Relaxed structures: FeCuGe4

In FeCuGe4, one Fe atom in 4 was replaced by Cr, Mn or Mo. All runs used one cell of 24 atoms, in which the atoms and the lattice relaxed.

FeCuGe4 (Fmmm), relaxed in r2SCAN (VASP):
{"group": "Fmmm", "cell": {"a": 8.346, "b": 8.348, "c": 10.074}, "sites": [["Cu", "8e", 0.25, 0.25, 0], ["Fe", "8f", 0.25, 0.25, 0.25], ["Ge", "16m", 0, 0.1547, 0.3604], ["Ge", "16n", 0.1546, 0, 0.1397]]}

FeCuGe4 (Fmmm), relaxed in PBEsol (GPAW):
{"group": "Fmmm", "cell": {"a": 8.324, "b": 8.327, "c": 10.067}, "sites": [["Cu", "8e", 0.25, 0.25, 0], ["Fe", "8f", 0.25, 0.25, 0.25], ["Ge", "16m", 0, 0.155, 0.361], ["Ge", "16n", 0.155, 0, 0.1391]]}

Cr substituting for Fe in FeCuGe4 (Fmmm), 1 in 4, relaxed in r2SCAN (VASP):
{"group": "C222", "cell": {"a": 8.39, "b": 10.086, "c": 8.404}, "sites": [["Cr", "2a", 0, 0, 0], ["Cu", "4g", 0, 0.253, 0], ["Cu", "4h", 0, 0.2493, 0.5], ["Fe", "2b", 0, 0.5, 0], ["Fe", "2c", 0, 0.5, 0.5], ["Fe", "2d", 0, 0, 0.5], ["Ge", "8l", 0.0943, 0.3902, 0.2519], ["Ge", "8l", 0.0963, 0.1091, 0.2518], ["Ge", "8l", 0.249, 0.3903, 0.5952], ["Ge", "8l", 0.2493, 0.3911, 0.9041]]}

Cr substituting for Fe in FeCuGe4 (Fmmm), 1 in 4, relaxed in PBEsol (GPAW):
{"group": "C222", "cell": {"a": 8.356, "b": 10.085, "c": 8.369}, "sites": [["Cr", "2a", 0, 0, 0], ["Cu", "4g", 0, 0.2526, 0], ["Cu", "4h", 0, 0.2494, 0.5], ["Fe", "2b", 0, 0.5, 0], ["Fe", "2c", 0, 0.5, 0.5], ["Fe", "2d", 0, 0, 0.5], ["Ge", "8l", 0.0939, 0.3893, 0.2517], ["Ge", "8l", 0.0955, 0.1104, 0.2515], ["Ge", "8l", 0.249, 0.3892, 0.5947], ["Ge", "8l", 0.2494, 0.3899, 0.9049]]}

Mo substituting for Fe in FeCuGe4 (Fmmm), 1 in 4, relaxed in r2SCAN (VASP):
{"group": "C222", "cell": {"a": 8.454, "b": 10.152, "c": 8.475}, "sites": [["Cu", "4g", 0, 0.2578, 0], ["Cu", "4h", 0, 0.2495, 0.5], ["Fe", "2b", 0, 0.5, 0], ["Fe", "2c", 0, 0.5, 0.5], ["Fe", "2d", 0, 0, 0.5], ["Ge", "8l", 0.0948, 0.3906, 0.2543], ["Ge", "8l", 0.0982, 0.1118, 0.259], ["Ge", "8l", 0.2436, 0.3879, 0.902], ["Ge", "8l", 0.2475, 0.3905, 0.5958], ["Mo", "2a", 0, 0, 0]]}

Mo substituting for Fe in FeCuGe4 (Fmmm), 1 in 4, relaxed in PBEsol (GPAW):
{"group": "C222", "cell": {"a": 8.412, "b": 10.144, "c": 8.433}, "sites": [["Cu", "4g", 0, 0.2571, 0], ["Cu", "4h", 0, 0.2496, 0.5], ["Fe", "2b", 0, 0.5, 0], ["Fe", "2c", 0, 0.5, 0.5], ["Fe", "2d", 0, 0, 0.5], ["Ge", "8l", 0.0942, 0.3898, 0.2538], ["Ge", "8l", 0.0973, 0.113, 0.258], ["Ge", "8l", 0.2441, 0.3872, 0.9025], ["Ge", "8l", 0.248, 0.3894, 0.5949], ["Mo", "2a", 0, 0, 0]]}
